Relaxed structures: BaSe

Hydrostatic pressure was applied to BaSe. The atoms and the lattice relaxed at each pressure.

BaSe (Fm-3m), relaxed in PW91 (ABINIT):
{"group": "Fm-3m", "cell": {"a": 6.642}, "sites": [["Ba", "4a", 0, 0, 0], ["Se", "4b", 0, 0, 0.5]]}

BaSe (Fm-3m), relaxed in TPSS (VASP):
{"group": "Fm-3m", "cell": {"a": 6.649}, "sites": [["Ba", "4a", 0, 0, 0], ["Se", "4b", 0, 0, 0.5]]}

BaSe (Fm-3m), at 1 GPa, relaxed in PBEsol (Quantum ESPRESSO):
{"group": "Fm-3m", "cell": {"a": 6.506}, "sites": [["Ba", "4a", 0, 0, 0], ["Se", "4b", 0, 0, 0.5]]}

BaSe (Fm-3m), at 1 GPa, relaxed in PW91 (ABINIT):
{"group": "Fm-3m", "cell": {"a": 6.585}, "sites": [["Ba", "4a", 0, 0, 0], ["Se", "4b", 0, 0, 0.5]]}

BaSe (Fm-3m), at 1 GPa, relaxed in TPSS (VASP):
{"group": "Fm-3m", "cell": {"a": 6.593}, "sites": [["Ba", "4a", 0, 0, 0], ["Se", "4b", 0, 0, 0.5]]}

BaSe (Fm-3m), at 2 GPa, relaxed in PW91 (ABINIT):
{"group": "Fm-3m", "cell": {"a": 6.535}, "sites": [["Ba", "4a", 0, 0, 0], ["Se", "4b", 0, 0, 0.5]]}

BaSe (Fm-3m), at 2 GPa, relaxed in TPSS (VASP):
{"group": "Fm-3m", "cell": {"a": 6.543}, "sites": [["Ba", "4a", 0, 0, 0], ["Se", "4b", 0, 0, 0.5]]}

BaSe (Fm-3m), at 4 GPa, relaxed in PW91 (ABINIT):
{"group": "Fm-3m", "cell": {"a": 6.447}, "sites": [["Ba", "4a", 0, 0, 0], ["Se", "4b", 0, 0, 0.5]]}

BaSe (Fm-3m), at 4 GPa, relaxed in TPSS (VASP):
{"group": "Fm-3m", "cell": {"a": 6.455}, "sites": [["Ba", "4a", 0, 0, 0], ["Se", "4b", 0, 0, 0.5]]}
